Triclinic RuSb4 from first principles

This crystal was built from RuP4 (P-1) by replacing P by Sb.

Structure relaxed by PBEsol in a DFT program. Relaxed separately: the machine-learned potential PET-OMAD-S.

Computing times, on virtual CPUs of a shared Intel Xeon (Granite Rapids) server
Method | k-points | One run
PBEsol | 5×4×4 | 3 min on 2 CPUs
PET-OMAD-S | n/a | under 1 s on 1 CPU
One run is the wall time to compute the 15-atom cell from scratch, at fixed geometry with those k-points, plus any analysis of its bands, orbitals and charges, which differs between methods.

Triclinic, P-1 (No. 2), with a = 5.667 Å, b = 8.144 Å, c = 8.876 Å, α = 109.4°, β = 91.1°, γ = 101.3°
Sb 2i (0.388, 0.627, 0.121), 2i (0.132, 0.167, 0.789), 2i (0.248, 0.425, 0.462), 2i (0.689, 0.102, 0.450), 2i (0.835, 0.297, 0.127), 2i (0.376, 0.150, 0.211)
Ru 1a (0, 0, 0), 2i (0.062, 0.617, 0.327)

Formation energy (eV/atom): PBEsol gives −0.032, PET-OMAD-S gives −0.046
Volume per atom (Å³): PBEsol gives 25.15, PET-OMAD-S gives 25.12
Bulk modulus (GPa): PET-OMAD-S gives 85

It has no band gap in PBEsol.

At 0 K, PET-OMAD-S finds no imaginary vibration in a supercell of 30 atoms.